Relaxed structures: Fe

A uniaxial stress strained pure Fe along [100]. Positive strain is tensile. The atoms and the rest of the lattice relaxed, so that the only stress is the imposed one.

Fe (I4/mmm), -1.6% uniaxial strain along [100], spin-polarized, relaxed in PBE (VASP):
{"group": "Immm", "cell": {"a": 2.379, "b": 2.416, "c": 3.701}, "sites": [["Fe", "2a", 0, 0, 0]]}

Fe (I4/mmm), -0.8% uniaxial strain along [100], spin-polarized, relaxed in PBE (VASP):
{"group": "Immm", "cell": {"a": 2.399, "b": 2.418, "c": 3.688}, "sites": [["Fe", "2a", 0, 0, 0]]}

Fe (I4/mmm), +0.8% uniaxial strain along [100], spin-polarized, relaxed in PBE (VASP):
{"group": "Immm", "cell": {"a": 2.418, "b": 2.437, "c": 3.668}, "sites": [["Fe", "2a", 0, 0, 0]]}

Fe (I4/mmm), +1.6% uniaxial strain along [100], spin-polarized, relaxed in PBE (VASP):
{"group": "Immm", "cell": {"a": 2.42, "b": 2.457, "c": 3.656}, "sites": [["Fe", "2a", 0, 0, 0]]}

Fe (I4/mmm), +1.6% uniaxial strain along [100], other dimensions held, spin-polarized, relaxed in PBE (VASP):
{"group": "Immm", "cell": {"a": 2.418, "b": 2.457, "c": 3.678}, "sites": [["Fe", "2a", 0, 0, 0]]}
